Relaxed structures: MgZn5S2Se4

In MgZn5S2Se4, a fraction x of the Zn atoms was replaced by Cd. Every composition used one cell of 12 atoms with 5 of these sites, and the atoms and the lattice relaxed.

MgZn5S2Se4 (Cm), relaxed in PBEsol (VASP):
{"group": "Cm", "cell": {"a": 20.505, "b": 3.952, "c": 6.487, "beta": 90.13}, "sites": [["Mg", "2a", 0.2269, 0, 0.5131], ["S", "2a", 0.2238, 0, 0.8931], ["S", "2a", 0.2796, 0.5, 0.3715], ["Se", "2a", 0.0567, 0.5, 0.8713], ["Se", "2a", 0.1105, 0, 0.3714], ["Se", "2a", 0.386, 0.5, 0.8701], ["Se", "2a", 0.4427, 0, 0.3698], ["Zn", "2a", 0.0543, 0.5, 0.4956], ["Zn", "2a", 0.1146, 0, 0.9957], ["Zn", "2a", 0.2749, 0.5, 0.012], ["Zn", "2a", 0.3859, 0.5, 0.4924], ["Zn", "2a", 0.444, 0, 0.9939]]}

MgZn3Cd2S2Se4 (Cm), relaxed in PBEsol (VASP):
{"group": "Cm", "cell": {"a": 21.189, "b": 4.035, "c": 6.648, "beta": 90.14}, "sites": [["Cd", "2a", 0.1154, 0, 0.9963], ["Cd", "2a", 0.3852, 0.5, 0.4948], ["Mg", "2a", 0.2268, 0, 0.512], ["S", "2a", 0.2303, 0, 0.8854], ["S", "2a", 0.2731, 0.5, 0.3644], ["Se", "2a", 0.0494, 0.5, 0.8594], ["Se", "2a", 0.1117, 0, 0.3912], ["Se", "2a", 0.3849, 0.5, 0.8899], ["Se", "2a", 0.4496, 0, 0.3574], ["Zn", "2a", 0.0557, 0.5, 0.4945], ["Zn", "2a", 0.2754, 0.5, 0.0119], ["Zn", "2a", 0.4423, 0, 0.9929]]}

MgZn2Cd3S2Se4 (Cm), relaxed in PBEsol (VASP):
{"group": "Cm", "cell": {"a": 21.373, "b": 4.105, "c": 6.743, "beta": 90.02}, "sites": [["Cd", "2a", 0.054, 0.5, 0.9969], ["Cd", "2a", 0.2275, 0, 0.0136], ["Cd", "2a", 0.4449, 0, 0.4946], ["Mg", "2a", 0.2724, 0.5, 0.5108], ["S", "2a", 0.221, 0, 0.3896], ["S", "2a", 0.2818, 0.5, 0.8752], ["Se", "2a", 0.0634, 0.5, 0.3857], ["Se", "2a", 0.115, 0, 0.8557], ["Se", "2a", 0.3826, 0.5, 0.3563], ["Se", "2a", 0.4366, 0, 0.8844], ["Zn", "2a", 0.1173, 0, 0.4931], ["Zn", "2a", 0.3836, 0.5, 0.9941]]}

MgZn2Cd3S2Se4 (Cm), relaxed in r2SCAN (VASP):
{"group": "Cm", "cell": {"a": 21.511, "b": 4.126, "c": 6.783, "beta": 90.06}, "sites": [["Cd", "2a", 0.0539, 0.5, 0.9968], ["Cd", "2a", 0.2277, 0, 0.0143], ["Cd", "2a", 0.4449, 0, 0.4939], ["Mg", "2a", 0.2726, 0.5, 0.5103], ["S", "2a", 0.2213, 0, 0.3916], ["S", "2a", 0.282, 0.5, 0.8727], ["Se", "2a", 0.0636, 0.5, 0.3862], ["Se", "2a", 0.1152, 0, 0.8562], ["Se", "2a", 0.3819, 0.5, 0.3558], ["Se", "2a", 0.4364, 0, 0.8845], ["Zn", "2a", 0.1174, 0, 0.4942], ["Zn", "2a", 0.3832, 0.5, 0.9937]]}

MgZnCd4S2Se4 (Cm), relaxed in PBEsol (VASP):
{"group": "Cm", "cell": {"a": 21.705, "b": 4.163, "c": 6.809, "beta": 90.15}, "sites": [["Cd", "2a", 0.0545, 0.5, 0.5092], ["Cd", "2a", 0.1136, 0, 0.0082], ["Cd", "2a", 0.2763, 0.5, 0.987], ["Cd", "2a", 0.3849, 0.5, 0.5025], ["Mg", "2a", 0.2278, 0, 0.4878], ["S", "2a", 0.2246, 0, 0.1264], ["S", "2a", 0.2739, 0.5, 0.6132], ["Se", "2a", 0.0495, 0.5, 0.1236], ["Se", "2a", 0.1178, 0, 0.6227], ["Se", "2a", 0.3918, 0.5, 0.1154], ["Se", "2a", 0.4422, 0, 0.6478], ["Zn", "2a", 0.4431, 0, 0.0062]]}

MgZnCd4S2Se4 (Cm), relaxed in r2SCAN (VASP):
{"group": "Cm", "cell": {"a": 21.88, "b": 4.185, "c": 6.849, "beta": 90.19}, "sites": [["Cd", "2a", 0.0545, 0.5, 0.5092], ["Cd", "2a", 0.1136, 0, 0.0079], ["Cd", "2a", 0.2763, 0.5, 0.9871], ["Cd", "2a", 0.3848, 0.5, 0.5025], ["Mg", "2a", 0.2275, 0, 0.4886], ["S", "2a", 0.2246, 0, 0.129], ["S", "2a", 0.2735, 0.5, 0.6117], ["Se", "2a", 0.0493, 0.5, 0.123], ["Se", "2a", 0.1183, 0, 0.6219], ["Se", "2a", 0.392, 0.5, 0.1149], ["Se", "2a", 0.4423, 0, 0.6481], ["Zn", "2a", 0.4433, 0, 0.0061]]}

MgCd5S2Se4 (Cm), relaxed in PBEsol (VASP):
{"group": "Cm", "cell": {"a": 22.002, "b": 4.228, "c": 6.875, "beta": 90.11}, "sites": [["Cd", "2a", 0.0561, 0.5, 0.994], ["Cd", "2a", 0.1175, 0, 0.4923], ["Cd", "2a", 0.2275, 0, 0.0135], ["Cd", "2a", 0.3833, 0.5, 0.9928], ["Cd", "2a", 0.4428, 0, 0.4912], ["Mg", "2a", 0.2727, 0.5, 0.5103], ["S", "2a", 0.2277, 0, 0.3845], ["S", "2a", 0.2748, 0.5, 0.8703], ["Se", "2a", 0.0568, 0.5, 0.3759], ["Se", "2a", 0.1157, 0, 0.8756], ["Se", "2a", 0.382, 0.5, 0.3757], ["Se", "2a", 0.443, 0, 0.8738]]}

MgCd5S2Se4 (Cm), relaxed in r2SCAN (VASP):
{"group": "Cm", "cell": {"a": 22.198, "b": 4.253, "c": 6.916, "beta": 90.15}, "sites": [["Cd", "2a", 0.0561, 0.5, 0.9941], ["Cd", "2a", 0.1175, 0, 0.4927], ["Cd", "2a", 0.2278, 0, 0.0131], ["Cd", "2a", 0.3833, 0.5, 0.9927], ["Cd", "2a", 0.4425, 0, 0.491], ["Mg", "2a", 0.2729, 0.5, 0.5093], ["S", "2a", 0.228, 0, 0.3859], ["S", "2a", 0.275, 0.5, 0.8674], ["Se", "2a", 0.0566, 0.5, 0.3767], ["Se", "2a", 0.1159, 0, 0.8766], ["Se", "2a", 0.3813, 0.5, 0.3762], ["Se", "2a", 0.4431, 0, 0.8743]]}
